Orthorhombic Ge7S2Se5 from first principles

The starting structure is that of GeSe (Fm-3m), with 2/7 of the Se replaced by S in one ordered arrangement.

How was it computed?
VASP relaxed the cell in PBE, with PBE PAW potentials (S, Ge_d, Se), a 500 eV cutoff, Gaussian smearing of 0.02 eV. A copy was also relaxed with the machine-learned potential PET-MAD-S 1.6.

Computing times, on virtual CPUs of a shared server
Method | k-points | One run
PBE (VASP) | 6×6×6 | 3.4 min on 12 CPUs
revTPSS (VASP) | 6×6×6 | 9.9 min on 16 CPUs
PET-MAD-S 1.6 | n/a | under 1 s on 1 CPU
One run is the wall time to compute the 14-atom cell from scratch, at fixed geometry with those k-points, plus any analysis of its bands, orbitals and charges, which differs between methods.

A machine-learned potential finds that this structure, once disturbed, distorts and gains at least 30 meV per atom. The formation energy's elemental references include the S8 molecule.

Where are the atoms?
The crystal is orthorhombic (Immm). Its primitive cell in POSCAR format:
Ge7S2Se5
1.0
-3.9578 0 0
0 5.6031 0
1.9789 -2.8015 -13.8605
S Ge Se
2 7 5
Direct
0.6432 0.1432 0.2863
0.3568 0.8568 0.7137
0.6442 0.6442 0.2885
0.0735 0.0735 0.1471
0.5 0.5 0
0.9265 0.9265 0.8529
0.3558 0.3558 0.7115
0.7897 0.7897 0.5793
0.2103 0.2103 0.4207
0.0719 0.5719 0.1438
0.5 0 0
0.9281 0.4281 0.8562
0.7848 0.2848 0.5696
0.2152 0.7152 0.4304

What does the calculation predict?
Method | Formation energy (eV/atom) | Volume per atom (Å³)
PBE | −0.202 | 21.95
PET-MAD-S 1.6 | −0.143 | 21.72

It has no band gap in PBE.

What is known of its stability?
At 0 K, PET-MAD-S 1.6 finds it unstable, with imaginary vibration at the zone centre (down to 141i cm⁻¹).